Relaxed structures: LaYNb2O8

One point defect at a time was put into LaYNb2O8: O vacancy (site 1 of 4); O vacancy (site 4 of 4); La-on-Nb antisite (site 1 of 2). The perfect cell has 24 atoms. Its lattice was held, and the atoms relaxed.

A neutral O vacancy (site 1 of 4) in LaYNb2O8 (C2), 24-atom cell, relaxed in PBEsol (VASP):
23
Lattice="0.2358 -5.5739 3.8756 0.2358 5.5739 3.8756 -7.1118 0 0.0106" pbc="T T T"
O -0.237 2.293 1.601
O -6.905 -0.312 1.745
Y -5.275 1.485 1.926
Nb -1.662 1.128 1.968
O -3.14 2.175 2.278
O -1.946 -2.32 3.441
O -5.522 3.251 3.47
O -5.035 -5.204 3.734
O -1.535 0.361 3.739
La -6.844 -1.462 3.863
Nb -3.279 -1.114 3.911
La -3.314 4.108 3.897
Nb 0.234 4.45 3.867
O -5.07 0.378 4
O -1.669 -5.205 4.077
O -1.114 3.219 4.244
O -4.661 -2.32 4.271
O -3.559 2.327 5.531
O -3.091 -0.281 5.667
Nb -4.934 1.116 5.81
Y -1.423 1.456 5.837
O 0.23 -0.319 6.012
O -6.367 2.261 6.1

A neutral O vacancy (site 4 of 4) in LaYNb2O8 (C2), 24-atom cell, relaxed in PBEsol (VASP):
23
Lattice="0.2358 -5.5739 3.8756 0.2358 5.5739 3.8756 -7.1118 0 0.0106" pbc="T T T"
O -0.211 2.288 1.635
O -6.884 -0.315 1.728
Nb -1.633 1.155 1.943
Y -5.201 1.452 1.924
O -3.6 -0.334 2.137
O -3.06 2.304 2.242
O -1.983 -2.339 3.433
O -5.51 3.226 3.493
O -5.033 -5.189 3.685
O -1.494 0.354 3.702
La -6.853 -1.465 3.862
Nb -3.298 -1.096 3.863
La -3.326 4.132 3.855
Nb 0.205 4.4 3.869
O -1.644 -5.172 4.085
O -5.146 0.416 4.078
O -4.639 -2.314 4.31
O -1.15 3.205 4.345
O -3.124 -0.198 5.619
Nb -4.837 1.171 5.803
Y -1.348 1.423 5.829
O -0.031 -0.492 6.047
O -6.325 2.248 6.128

A neutral La-on-Nb antisite (site 1 of 2) in LaYNb2O8 (C2), 24-atom cell, spin-polarized, relaxed in PBEsol (VASP):
24
Lattice="0.2358 -5.5739 3.8756 0.2358 5.5739 3.8756 -7.1118 0 0.0106" pbc="T T T"
O -6.717 -0.438 1.769
O -0.271 2.271 1.764
Nb -1.828 1.257 1.902
O -3.539 -0.025 1.951
Y -5.296 1.412 2.027
O -3.158 2.55 2.147
O -5.501 3.241 3.452
O -1.682 -2.804 3.616
O -1.47 0.418 3.591
O -5.206 -5.245 3.674
La 0.236 -1.527 3.876
La -3.32 -1.293 3.881
La -3.32 4.248 3.881
Nb 0.236 4.446 3.876
O -1.434 -5.245 4.088
O -4.958 -2.804 4.146
O -5.17 0.418 4.171
O -1.139 3.241 4.31
O -3.482 2.55 5.615
Y -1.344 1.412 5.735
O -3.101 -0.025 5.811
Nb -4.812 1.257 5.859
O 0.077 -0.438 5.993
O -6.369 2.271 5.997
